Relaxed structures: C14N2H6SeS

In C14N2H6SeS, every S atom was replaced by O or Te. Each began in the structure of C14N2H6SeS, and the atoms and the lattice relaxed within its symmetry.

C14N2H6SeS (P1), relaxed in r2SCAN+D4:
24
Lattice="3.6897 1.0754 -0.288 1.8459 6.6806 0.0121 -1.0885 0.165 12.2339" pbc="T T T"
C 5.286 7.189 0.555
N 3.587 1.681 1.094
S 1.299 4.795 1.968
C 3.484 1.606 2.453
H 3.841 3.662 2.941
C 3.621 2.681 3.334
C 1.394 5.917 3.278
C 1.259 5.691 4.639
C 3.482 2.462 4.684
H 1.054 4.71 5.046
H 3.6 3.299 5.364
C -0.477 0.104 5.492
C 1.186 6.603 6.932
N 1.005 5.47 7.535
Se 3.005 2.531 7.774
C 0.865 5.587 8.893
C 2.767 1.287 9.142
H 0.637 3.507 9.359
C 0.679 4.508 9.765
C 2.645 1.518 10.497
H 2.696 2.512 10.919
C 0.56 4.73 11.12
C 0.616 6.031 11.651
H 0.43 3.883 11.786

C14N2H6SeS (P1), relaxed in HSE06+D3(BJ):
24
Lattice="3.6951 1.0494 -0.2847 1.8193 6.6224 0.0229 -1.0895 0.1882 12.2043" pbc="T T T"
C 5.266 7.105 0.57
N 3.587 1.653 1.09
S 1.284 4.748 1.977
C 3.486 1.586 2.448
H 3.828 3.644 2.925
C 3.617 2.664 3.323
C 1.372 5.87 3.282
C 1.239 5.65 4.642
C 3.48 2.449 4.67
H 1.04 4.67 5.054
H 3.59 3.288 5.347
C -0.476 0.12 5.476
C 1.162 6.566 6.93
N 0.989 5.436 7.528
Se 3 2.518 7.752
C 0.844 5.551 8.884
C 2.769 1.28 9.119
H 0.631 3.472 9.35
C 0.665 4.473 9.754
C 2.646 1.51 10.473
H 2.69 2.504 10.895
C 0.542 4.696 11.106
C 0.59 5.995 11.632
H 0.418 3.85 11.772

C14N2H6SeO (P1), relaxed in rVV10:
24
Lattice="3.7061 0.8381 -0.4547 1.5629 6.2498 0.522 -2.0603 1.4262 11.8517" pbc="T T T"
H 1.214 3.21 0.41
N 3.669 1.732 0.7
C 1.345 5.879 1.377
C 3.404 1.829 2.048
H 3.667 3.933 2.486
O 0.989 5.077 2.467
C 3.413 2.951 2.877
C 0.941 5.969 3.539
C 3.103 2.742 4.209
C 2.792 1.463 4.743
H 3.116 3.603 4.877
C 0.643 5.735 4.876
H 0.401 4.753 5.279
C 4.029 7.634 6.689
Se 2.315 3.071 7.138
N 0.095 5.723 7.857
C 1.995 1.949 8.612
C -0.164 5.991 9.194
C 1.809 2.335 9.924
H -0.452 3.975 9.905
H 1.837 3.38 10.223
C -0.431 5.026 10.188
C -0.638 5.404 11.516
C -0.572 6.768 11.885

C14N2H6SeO (P1), relaxed in r2SCAN+D4:
24
Lattice="3.7163 0.8244 -0.4691 1.5209 6.3312 0.5003 -2.1368 1.4465 11.7344" pbc="T T T"
H 1.221 3.302 0.409
N 3.645 1.714 0.665
C 1.299 5.96 1.351
C 3.371 1.817 2.001
H 3.594 3.915 2.427
O 0.954 5.171 2.43
C 3.357 2.936 2.817
C 0.878 6.058 3.487
C 3.044 2.729 4.14
C 2.755 1.456 4.673
H 3.037 3.587 4.8
C 0.577 5.825 4.812
H 0.355 4.847 5.218
C 3.953 7.707 6.59
Se 2.281 3.032 7.048
N 0.022 5.815 7.765
C 1.965 1.936 8.508
C -0.237 6.081 9.091
C 1.765 2.328 9.807
H -0.506 4.077 9.808
H 1.782 3.367 10.099
C -0.495 5.124 10.082
C -0.714 5.507 11.397
C -0.668 6.864 11.755

C14N2H6SeO (P1), relaxed in HSE06+D3(BJ):
24
Lattice="3.7498 0.8203 -0.4454 1.5413 6.289 0.508 -2.0811 1.432 11.7201" pbc="T T T"
H 1.226 3.266 0.408
N 3.687 1.704 0.688
C 1.31 5.918 1.359
C 3.432 1.809 2.025
O 0.974 5.142 2.433
H 3.689 3.9 2.461
C 3.441 2.923 2.847
C 0.917 6.015 3.489
C 3.135 2.714 4.167
C 2.83 1.446 4.692
H 3.148 3.567 4.833
C 0.622 5.784 4.815
H 0.388 4.81 5.219
C 4.042 7.658 6.617
Se 2.332 3.014 7.055
N 0.079 5.772 7.762
C 2.015 1.924 8.514
C -0.189 6.034 9.085
C 1.815 2.313 9.813
H -0.449 4.031 9.799
H 1.83 3.351 10.107
C -0.443 5.077 10.072
C -0.661 5.458 11.384
C -0.619 6.812 11.743

C14N2H6TeSe (P1), relaxed in r2SCAN+D4:
24
Lattice="4.2664 1.3341 -1.2849 2.0247 7.9341 -1.9466 -4.4869 -3.3587 11.0835" pbc="T T T"
C 1.77 6.961 -1.165
Te 1.845 5.003 -0.318
N 3.491 1.253 0.269
C 0.917 6.065 1.186
C 3.025 0.83 1.486
H 2.289 2.742 2.117
C 2.391 1.698 2.388
C 0.443 5.594 2.392
H 0.545 4.559 2.683
C 3.602 7.256 3.249
C 1.91 1.224 3.591
C 2.056 -0.129 3.943
H 1.395 1.904 4.261
N -0.721 4.653 4.779
H -1.13 2.217 5.8
C -1.201 4.345 6.018
C -1.378 3.034 6.462
Se 1.003 0.432 6.65
C 0.699 -1.187 7.542
C -1.857 2.808 7.73
H -1.99 1.785 8.067
C -2.196 3.868 8.59
C 0.204 -1.41 8.813
H -0.054 -0.601 9.483
